Trigonal Sr3HfTiMnO9 from first principles

Sr3HfTiMnO9 was derived from Ba3Hf2MnO9 (P-3m1) by replacing 50% of the Hf by Ti in an ordered pattern, then replacing Ba by Sr.

Structure relaxed by r2SCAN in the program VASP. Also run on that structure: the hybrid HSE06 (VASP). Relaxed separately: PBEsol (VASP) and the machine-learned potential MACE-MPA-0.

Computing times, on virtual CPUs of a shared Intel Xeon server
Method | k-points | One run
r2SCAN (VASP) | 5×5×4 | not given
PBEsol (VASP) | 5×5×4 | not given
mTASK (VASP) | 5×5×4 | not given
mBJ (VASP) | 5×5×4 | not given
DD-r2SCANH (VASP) | 3×3×2 | not given
HSE06 (VASP) | 3×3×2 | not given
MACE-MPA-0 | n/a | under 1 s on 1 CPU
PBEsol+DMFT (w2dynamics) | 8×8×6 | 16 min on 8 CPUs
One run is the wall time to compute the 15-atom cell from scratch, at fixed geometry with those k-points, plus any analysis of its bands, orbitals and charges, which differs between methods. One run of DD-r2SCANH (VASP) leaves out the run for its permittivity. DMFT's k-points and times are for primitive cells, which can have fewer atoms, and one run covers its bands and all the iterations of its loop.

The formation energy's elemental references include antiferromagnetic fcc Mn. The spins were started parallel, and another order may lie lower.

Property | r2SCAN | HSE06 | PBEsol | MACE-MPA-0
Band gap (eV) | 2.22 | 3.45 | 1.37 | n/a
Formation energy (eV/atom) | −3.295 | n/a | −3.063 | n/a
Spin moment per atom (μB) | 0.20 | 0.20 | 0.20 | n/a
Volume per atom (Å³) | 12.18 | n/a | 12.02 | 12.59
Bulk modulus (GPa) | n/a | n/a | n/a | 149

In r2SCAN the valence edge is mainly O p; the conduction edge is mainly Mn d and Ti d. Dynamical mean-field theory (PBEsol+DMFT in w2dynamics; U = 6.8 eV and J = 0.76 eV on Mn d; a static U of 8 eV on O p) describes the paramagnet at 600 K. Such results depend on U and J, and a gap is typically 0.6 eV off. The paramagnet is an insulator, whose states are 60% Mn d just below the gap and 71% just above. It has a gap of about 2.8 eV and unscreened d moments of up to 2.9 μB.

At 0 K, MACE-MPA-0 finds no imaginary vibration at the zone centre.

The crystal is trigonal (P3m1). Its primitive cell in extended XYZ format, in Å:
15
Lattice="5.5582 0 0 -2.7791 4.8136 0 0 0 6.8262" pbc="T T T"
O 0 4.777 6.783
O -1.358 2.425 6.783
O 1.358 2.425 6.783
O -1.413 4.025 4.529
O 4.225 0.769 2.344
O 0 1.577 4.529
O 2.779 3.275 2.344
O 1.413 4.025 4.529
O 1.333 0.769 2.344
Mn 0 0 3.435
Sr 0 0 6.757
Sr 0 3.209 2.338
Sr 2.779 1.605 4.547
Ti 0 3.209 5.638
Hf 2.779 1.605 1.167

Hf has 6 O at 2.04 Å; Ti has 6 O at 1.94 to 1.97 Å; Mn has 6 O at 1.89 to 1.92 Å.